Crystal record: CdZn3Se3Te (P3m1)

CdZn3Se3Te was built from MgZn3Se3Te (P3m1; itself made from ZnSe by substitution) by replacing Mg by Cd.

We optimised the atoms and lattice with plane-wave r2SCAN in our DFT code, keeping the symmetry. We then ran the hybrid HSE06 (VASP) on the result.

Computing times, on virtual CPUs of a shared AMD EPYC server
Method | k-points | One run
r2SCAN (our DFT code) | 7×7×2 | 50 s on 1 CPU
mBJ (VASP) | 7×7×2 | not given
MN15-L (VASP) | 7×7×2 | not given
DD-RSH-CAM (VASP) | 4×4×1 | not given
HSE06 (VASP) | 4×4×1 | not given
One run is the wall time to compute the 8-atom cell from scratch, at fixed geometry with those k-points, plus any analysis of its bands, orbitals and charges, which differs between methods. One run of DD-RSH-CAM (VASP) leaves out the run for its permittivity.

Spin-orbit coupling is left out of the properties listed below, though the crystal holds Te. For the thermal conductivity, force constants were fitted to randomly displaced supercells, with k-meshes of their own, for the phonons' Boltzmann equation with three-phonon, four-phonon and isotope scattering. The crystal is perfect, ordered and at its 0 K volume, and conduction and scattering by electrons are left out. With r2SCAN or PBEsol, half of about 90 measured crystals came within a fifth and nine in ten within a factor of 2, not counting the softest and most anharmonic, for which no value is given. A random alloy can conduct several times less than an ordered one, and tens of times less if its masses differ widely. A learned potential lacks long-range dipole forces, and is typically 10 to 25% from DFT.

data_CdZn3Se3Te
_symmetry_space_group_name_H-M 'P3m1'
_symmetry_Int_Tables_number 156
_cell_length_a 4.158
_cell_length_b 4.158
_cell_length_c 13.722
_cell_angle_alpha 90
_cell_angle_beta 90
_cell_angle_gamma 120
loop_
_atom_site_label
_atom_site_fract_x
_atom_site_fract_y
_atom_site_fract_z
Cd1 0.6667 0.3333 0.7491
Zn1 0.3333 0.6667 0.9971
Zn2 0.6667 0.3333 0.2621
Zn3 0.3333 0.6667 0.495
Se1 0.6667 0.3333 0.4408
Se2 0.3333 0.6667 0.6738
Se3 0.6667 0.3333 0.9422
Te1 0.3333 0.6667 0.1899

Property | r2SCAN | HSE06
Band gap (eV) | 0.91 | 1.39
Formation energy (eV/atom) | −0.722 | n/a
Volume per atom (Å³) | 25.68 | n/a
Mean lattice thermal conductivity at 300 K (W/(m K)) | 6.76 | n/a

In r2SCAN the gap is direct; the valence edge is mainly Te p; the conduction edge is mainly Zn s and Se s. LDA in the program Quantum ESPRESSO disagrees on the band gap, giving 0.20 eV. Local-orbital WC in the program GPAW disagrees on the band gap, giving 0.34 eV.

At 0 K, r2SCAN finds no imaginary vibration at the zone centre.